Relaxed structures: Ce4N2Se3

Films of Ce4N2Se3 were cut with (010) or (110) faces. Each has the bulk's composition, and bare surfaces. The in-plane lattice was held at the bulk's, and all atoms relaxed.

Ce4N2Se3 (C2/c), spin-polarized, relaxed in PBEsol:
{"group": "C2/c", "cell": {"a": 12.787, "b": 9.886, "c": 6.305, "beta": 90.38}, "sites": [["Ce", "8f", 0.1227, 0.1803, 0.4706], ["Ce", "8f", 0.1635, 0.4227, 0.9285], ["N", "8f", 0.2063, 0.3738, 0.5865], ["Se", "4e", 0, 0.4002, 0.25], ["Se", "8f", 0.1148, 0.1288, 0.9694]]}

The (010) surface of Ce4N2Se3 (C2/c), 9.9 Å film, spin-polarized, relaxed in PBEsol:
36
Lattice="6.3052 0.0001 0 -0.0856 12.7871 0 0 0 21.3574" pbc="T T F"
Se 4.686 6.394 6.551
Ce 0.373 4.211 6.672
Ce 2.694 8.577 6.672
Se 6.042 1.448 6.913
Se 3.33 11.339 6.913
N 2.349 3.689 7.158
N 0.718 9.098 7.158
Ce 2.948 1.595 7.6
Ce 0.119 11.192 7.6
Ce 3.282 4.843 8.852
Ce 6.09 7.944 8.852
N 3.684 2.638 9.441
Se 0.127 4.943 9.428
Se 2.94 7.844 9.428
N 5.688 10.149 9.441
Se 1.576 0 9.693
Ce 5.846 2.085 9.901
Ce 3.526 10.702 9.901
Ce 2.693 2.085 11.456
Ce 0.374 10.702 11.456
Se 4.729 0 11.665
N 0.531 2.638 11.916
Se 3.28 4.943 11.929
Se 6.092 7.844 11.929
N 2.536 10.149 11.916
Ce 0.129 4.843 12.505
Ce 2.938 7.944 12.505
Ce 6.1 1.595 13.757
Ce 3.272 11.192 13.757
N 5.502 3.689 14.2
N 3.87 9.098 14.2
Se 2.89 1.448 14.445
Se 0.177 11.339 14.445
Ce 3.526 4.211 14.685
Ce 5.846 8.577 14.685
Se 1.533 6.394 14.807

The (110) surface of Ce4N2Se3 (C2/c), 7.8 Å film, spin-polarized, relaxed in PBEsol:
18
Lattice="6.3052 0 0 -0.0428 8.0814 0 0 0 20.6021" pbc="T T F"
Se 3.208 6.187 6.507
Ce 0.12 5.86 7.076
N 5.72 4.01 7.799
Se 6.035 0.354 8.34
Ce 3.592 3.974 8.37
Ce 3.008 0.012 8.881
N 2.62 2.179 9.456
Ce 0.416 2.921 9.498
Se 1.531 5.647 9.621
Se 4.689 4.47 10.981
Ce 5.804 7.195 11.104
N 3.599 7.938 11.146
Ce 3.254 2.023 11.721
Ce 2.627 6.143 12.232
Se 0.228 1.681 12.262
N 0.5 6.106 12.803
Ce 6.1 4.256 13.526
Se 3.012 3.93 14.095
